Relaxed structures: La3Ni7Cu2

In La3Ni7Cu2, one Ni atom in 21 (6-fold site) was replaced by Co or Ag. All runs used one cell of 36 atoms, in which the atoms and the lattice relaxed.

La3Ni7Cu2 (C2/m), relaxed in PBEsol:
{"group": "C2/m", "cell": {"a": 8.716, "b": 5.036, "c": 8.662, "beta": 109.66}, "sites": [["Cu", "4i", 0.1669, 0.5, 0.0009], ["La", "2a", 0, 0, 0], ["La", "4i", 0.1383, 0, 0.4152], ["Ni", "2d", 0, 0.5, 0.5], ["Ni", "4i", 0.0809, 0.5, 0.2446], ["Ni", "8j", 0.1681, 0.2511, 0.7555]]}

Co substituting for Ni (6-fold site) in La3Ni7Cu2 (C2/m), 1 in 21, relaxed in r2SCAN:
{"group": "C2/m", "cell": {"a": 8.78, "b": 15.22, "c": 8.744, "beta": 109.6}, "sites": [["Co", "2d", 0, 0.5, 0.5], ["Cu", "4i", 0.1672, 0.5, 0.0012], ["Cu", "8j", 0.167, 0.1667, 0.0016], ["La", "2a", 0, 0, 0], ["La", "4g", 0, 0.3337, 0], ["La", "4i", 0.1399, 0, 0.4157], ["La", "8j", 0.1378, 0.3341, 0.4155], ["Ni", "4h", 0, 0.1666, 0.5], ["Ni", "4i", 0.0797, 0.5, 0.2437], ["Ni", "8j", 0.0798, 0.1669, 0.2432], ["Ni", "8j", 0.1682, 0.4174, 0.7561], ["Ni", "8j", 0.1682, 0.084, 0.7571], ["Ni", "8j", 0.1685, 0.2493, 0.7568]]}

Co substituting for Ni (6-fold site) in La3Ni7Cu2 (C2/m), 1 in 21, relaxed in PBEsol:
{"group": "C2/m", "cell": {"a": 8.711, "b": 15.1, "c": 8.659, "beta": 109.63}, "sites": [["Co", "2d", 0, 0.5, 0.5], ["Cu", "4i", 0.1672, 0.5, 0.0009], ["Cu", "8j", 0.1669, 0.1668, 0.0011], ["La", "2a", 0, 0, 0], ["La", "4g", 0, 0.3337, 0], ["La", "4i", 0.1401, 0, 0.4167], ["La", "8j", 0.1382, 0.334, 0.4165], ["Ni", "4h", 0, 0.1666, 0.5], ["Ni", "4i", 0.0804, 0.5, 0.2448], ["Ni", "8j", 0.0807, 0.1668, 0.2445], ["Ni", "8j", 0.168, 0.4172, 0.7551], ["Ni", "8j", 0.168, 0.0837, 0.7558], ["Ni", "8j", 0.1684, 0.2495, 0.7556]]}

Ag substituting for Ni (6-fold site) in La3Ni7Cu2 (C2/m), 1 in 21, relaxed in r2SCAN:
{"group": "C2/m", "cell": {"a": 8.819, "b": 15.275, "c": 8.838, "beta": 109.5}, "sites": [["Ag", "2d", 0, 0.5, 0.5], ["Cu", "4i", 0.1718, 0.5, 0.003], ["Cu", "8j", 0.1646, 0.1685, 0.9995], ["La", "2a", 0, 0, 0], ["La", "4g", 0, 0.3354, 0], ["La", "4i", 0.129, 0, 0.4092], ["La", "8j", 0.1396, 0.3293, 0.4084], ["Ni", "4h", 0, 0.1667, 0.5], ["Ni", "4i", 0.0792, 0.5, 0.2346], ["Ni", "8j", 0.0803, 0.1663, 0.2429], ["Ni", "8j", 0.1679, 0.2499, 0.7572], ["Ni", "8j", 0.1687, 0.0844, 0.7568], ["Ni", "8j", 0.1731, 0.4156, 0.7653]]}

Ag substituting for Ni (6-fold site) in La3Ni7Cu2 (C2/m), 1 in 21, relaxed in PBEsol:
{"group": "C2/m", "cell": {"a": 8.753, "b": 15.162, "c": 8.741, "beta": 109.57}, "sites": [["Ag", "2d", 0, 0.5, 0.5], ["Cu", "4i", 0.1712, 0.5, 0.0022], ["Cu", "8j", 0.1646, 0.1684, 0.9992], ["La", "2a", 0, 0, 0], ["La", "4g", 0, 0.3352, 0], ["La", "4i", 0.13, 0, 0.4108], ["La", "8j", 0.14, 0.3296, 0.4102], ["Ni", "4h", 0, 0.1668, 0.5], ["Ni", "4i", 0.0805, 0.5, 0.2364], ["Ni", "8j", 0.0812, 0.1663, 0.2444], ["Ni", "8j", 0.1676, 0.2501, 0.7558], ["Ni", "8j", 0.1684, 0.0842, 0.7555], ["Ni", "8j", 0.1727, 0.4154, 0.7634]]}
